Relaxed structures: Sr2GaMnO5F

In Sr2GaMnO5F, every Ga atom was replaced by Al, Sc or In. Each began in the structure of Sr2GaMnO5F, and the atoms and the lattice relaxed within its symmetry.

Sr2ScMnO5F (Pmmm), held on the lattice of Sr2GaMnO5F, spin-polarized, relaxed in PBEsol:
{"group": "Pmmm", "cell": {"a": 3.796, "b": 3.89, "c": 7.668}, "sites": [["F", "1g", 0, 0.5, 0.5], ["Mn", "1a", 0, 0, 0], ["O", "1b", 0.5, 0, 0], ["O", "1d", 0.5, 0, 0.5], ["O", "1e", 0, 0.5, 0], ["O", "2q", 0, 0, 0.2369], ["Sc", "1c", 0, 0, 0.5], ["Sr", "2t", 0.5, 0.5, 0.2311]]}
